Relaxed structures: Ba4Rh2AuZn

In Ba4Rh2AuZn, every Rh atom was replaced by Co, Ir or Pt. Each began in the structure of Ba4Rh2AuZn, and the atoms and the lattice relaxed within its symmetry.

Ba4Rh2AuZn (P-6m2), relaxed in PBEsol (our DFT code):
{"group": "P-6m2", "cell": {"a": 4.499, "c": 16.519}, "sites": [["Au", "1e", "2/3", "1/3", 0], ["Ba", "2g", 0, 0, 0.1224], ["Ba", "2i", "2/3", "1/3", 0.3785], ["Rh", "1c", "1/3", "2/3", 0], ["Rh", "1d", "1/3", "2/3", 0.5], ["Zn", "1b", 0, 0, 0.5]]}

Ba4Rh2AuZn (P-6m2), relaxed in vdW-DF3-opt1 (Quantum ESPRESSO):
{"group": "P-6m2", "cell": {"a": 4.518, "c": 16.283}, "sites": [["Au", "1e", "2/3", "1/3", 0], ["Ba", "2g", 0, 0, 0.1249], ["Ba", "2i", "2/3", "1/3", 0.3761], ["Rh", "1c", "1/3", "2/3", 0], ["Rh", "1d", "1/3", "2/3", 0.5], ["Zn", "1b", 0, 0, 0.5]]}

Ba4Rh2AuZn (P-6m2), relaxed in r2SCAN+rVV10 (our DFT code):
{"group": "P-6m2", "cell": {"a": 4.515, "c": 16.87}, "sites": [["Au", "1e", "2/3", "1/3", 0], ["Ba", "2g", 0, 0, 0.1222], ["Ba", "2i", "2/3", "1/3", 0.3779], ["Rh", "1c", "1/3", "2/3", 0], ["Rh", "1d", "1/3", "2/3", 0.5], ["Zn", "1b", 0, 0, 0.5]]}

Ba4Co2AuZn (P-6m2), spin-polarized, relaxed in PBEsol (our DFT code):
{"group": "P-6m2", "cell": {"a": 4.348, "c": 16.627}, "sites": [["Au", "1e", "2/3", "1/3", 0], ["Ba", "2g", 0, 0, 0.1255], ["Ba", "2i", "2/3", "1/3", 0.3771], ["Co", "1c", "1/3", "2/3", 0], ["Co", "1d", "1/3", "2/3", 0.5], ["Zn", "1b", 0, 0, 0.5]]}

Ba4Co2AuZn (P-6m2), spin-polarized, relaxed in r2SCAN+rVV10 (our DFT code):
{"group": "P-6m2", "cell": {"a": 4.433, "c": 16.947}, "sites": [["Au", "1e", "2/3", "1/3", 0], ["Ba", "2g", 0, 0, 0.1278], ["Ba", "2i", "2/3", "1/3", 0.3714], ["Co", "1c", "1/3", "2/3", 0], ["Co", "1d", "1/3", "2/3", 0.5], ["Zn", "1b", 0, 0, 0.5]]}

Ba4Ir2AuZn (P-6m2), relaxed in PBEsol (our DFT code):
{"group": "P-6m2", "cell": {"a": 4.491, "c": 16.54}, "sites": [["Au", "1e", "2/3", "1/3", 0], ["Ba", "2g", 0, 0, 0.1228], ["Ba", "2i", "2/3", "1/3", 0.3797], ["Ir", "1c", "1/3", "2/3", 0], ["Ir", "1d", "1/3", "2/3", 0.5], ["Zn", "1b", 0, 0, 0.5]]}

Ba4Ir2AuZn (P-6m2), relaxed in r2SCAN+rVV10 (our DFT code):
{"group": "P-6m2", "cell": {"a": 4.505, "c": 16.851}, "sites": [["Au", "1e", "2/3", "1/3", 0], ["Ba", "2g", 0, 0, 0.1228], ["Ba", "2i", "2/3", "1/3", 0.3789], ["Ir", "1c", "1/3", "2/3", 0], ["Ir", "1d", "1/3", "2/3", 0.5], ["Zn", "1b", 0, 0, 0.5]]}

Ba4Pt2AuZn (P-6m2), relaxed in PBEsol (our DFT code):
{"group": "P-6m2", "cell": {"a": 4.614, "c": 16.158}, "sites": [["Au", "1e", "2/3", "1/3", 0], ["Ba", "2g", 0, 0, 0.1209], ["Ba", "2i", "2/3", "1/3", 0.3782], ["Pt", "1c", "1/3", "2/3", 0], ["Pt", "1d", "1/3", "2/3", 0.5], ["Zn", "1b", 0, 0, 0.5]]}

Ba4Pt2AuZn (P-6m2), relaxed in vdW-DF3-opt1 (Quantum ESPRESSO):
{"group": "P-6m2", "cell": {"a": 4.632, "c": 15.92}, "sites": [["Au", "1e", "2/3", "1/3", 0], ["Ba", "2g", 0, 0, 0.1236], ["Ba", "2i", "2/3", "1/3", 0.3756], ["Pt", "1c", "1/3", "2/3", 0], ["Pt", "1d", "1/3", "2/3", 0.5], ["Zn", "1b", 0, 0, 0.5]]}

Ba4Pt2AuZn (P-6m2), relaxed in r2SCAN+rVV10 (our DFT code):
{"group": "P-6m2", "cell": {"a": 4.635, "c": 16.506}, "sites": [["Au", "1e", "2/3", "1/3", 0], ["Ba", "2g", 0, 0, 0.1205], ["Ba", "2i", "2/3", "1/3", 0.3779], ["Pt", "1c", "1/3", "2/3", 0], ["Pt", "1d", "1/3", "2/3", 0.5], ["Zn", "1b", 0, 0, 0.5]]}

Ba4Co2AuZn (P-6m2), held on the lattice of Ba4Rh2AuZn, spin-polarized, relaxed in r2SCAN (our DFT code):
{"group": "P-6m2", "cell": {"a": 4.546, "c": 17.114}, "sites": [["Au", "1e", "2/3", "1/3", 0], ["Ba", "2g", 0, 0, 0.1265], ["Ba", "2i", "2/3", "1/3", 0.3731], ["Co", "1c", "1/3", "2/3", 0], ["Co", "1d", "1/3", "2/3", 0.5], ["Zn", "1b", 0, 0, 0.5]]}

Ba4Co2AuZn (P-6m2), held on the lattice of Ba4Rh2AuZn, spin-polarized, relaxed in PBEsol (our DFT code):
{"group": "P-6m2", "cell": {"a": 4.499, "c": 16.519}, "sites": [["Au", "1e", "2/3", "1/3", 0], ["Ba", "2g", 0, 0, 0.1222], ["Ba", "2i", "2/3", "1/3", 0.3795], ["Co", "1c", "1/3", "2/3", 0], ["Co", "1d", "1/3", "2/3", 0.5], ["Zn", "1b", 0, 0, 0.5]]}
